Relaxed structures: Co3Al4

Films of Co3Al4 with (010) faces were cut to different thicknesses. Each has the bulk's composition, and bare surfaces. The in-plane lattice was held at the bulk's, and all atoms relaxed.

The (010) surface of Co3Al4 (Cm), 4.1 Å film, relaxed in PBEsol (VASP):
21
Lattice="7.5632 -0.0006 0 -0.2285 8.6918 0 0 0 15.7001" pbc="T T F"
Al 7.009 4.963 6.391
Al 1.96 2.138 6.492
Al 3.096 4.729 6.504
Al 5.395 7.091 6.455
Co 5.842 0.825 6.618
Co 1.894 8.42 6.644
Co 4.391 2.674 6.734
Al 0.167 0.133 7.85
Al 3.928 0.48 7.85
Al 6.693 2.698 7.85
Co 1.116 4.03 7.85
Co 5.109 4.777 7.85
Al 1.222 6.432 7.85
Co 3.504 6.679 7.85
Co 4.391 2.674 8.966
Co 5.842 0.825 9.082
Co 1.894 8.42 9.056
Al 1.96 2.138 9.208
Al 3.096 4.729 9.196
Al 5.395 7.091 9.245
Al 7.009 4.963 9.309

The (010) surface of Co3Al4 (Cm), 5.4 Å film, relaxed in PBEsol (VASP):
28
Lattice="7.5632 -0.0006 0 -0.2285 8.6918 0 0 0 17.0501" pbc="T T F"
Al 1.629 2.142 6.397
Al 3.429 5.339 6.486
Al 5.836 6.708 6.586
Co 1.933 8.504 6.57
Co 5.428 0.272 6.685
Co 3.839 3.03 6.798
Al 7.428 4.437 6.756
Al 0.046 0.149 7.544
Al 5.923 2.352 7.723
Al 1.367 6.505 7.746
Co 5.421 4.71 7.833
Co 3.775 7.297 7.789
Al 3.565 0.986 7.907
Co 1.836 4.061 7.853
Al 3.451 5.332 9.143
Co 5.535 0.364 9.217
Co 1.722 8.407 9.198
Al 1.482 2.159 9.304
Co 3.89 2.951 9.261
Al 5.809 6.697 9.327
Al -0.068 4.495 9.506
Al 7.542 0.091 10.294
Co 3.725 7.376 10.252
Co 5.314 4.618 10.365
Al 5.95 2.362 10.464
Co 2.047 4.158 10.48
Al 3.544 0.994 10.565
Al 1.515 6.487 10.653

The (010) surface of Co3Al4 (Cm), 6.8 Å film, relaxed in PBEsol (VASP):
35
Lattice="7.5632 -0.0006 0 -0.2285 8.6918 0 0 0 18.4001" pbc="T T F"
Al 1.588 2.138 6.385
Al 3.42 5.299 6.532
Al 5.835 6.737 6.513
Al 7.401 4.464 6.588
Co 1.86 8.522 6.626
Co 5.538 0.322 6.687
Co 3.843 2.98 6.764
Al 0.053 0.13 7.732
Al 5.932 2.402 7.792
Co 1.796 4.066 7.813
Co 5.402 4.747 7.815
Al 1.379 6.493 7.756
Co 3.791 7.248 7.843
Al 3.638 0.935 7.883
Co 5.65 0.414 9.2
Al 1.526 2.118 9.2
Co 3.879 2.988 9.2
Al 7.407 4.49 9.2
Al 3.415 5.289 9.2
Al 5.775 6.75 9.2
Co 1.768 8.386 9.2
Al 3.638 0.935 10.517
Al 5.932 2.402 10.608
Co 1.796 4.066 10.587
Co 5.402 4.747 10.585
Al 1.379 6.493 10.644
Co 3.791 7.248 10.557
Al 0.053 0.13 10.668
Co 3.843 2.98 11.636
Co 5.538 0.322 11.713
Al 7.401 4.464 11.812
Co 1.86 8.522 11.774
Al 3.42 5.299 11.868
Al 5.835 6.737 11.887
Al 1.588 2.138 12.015
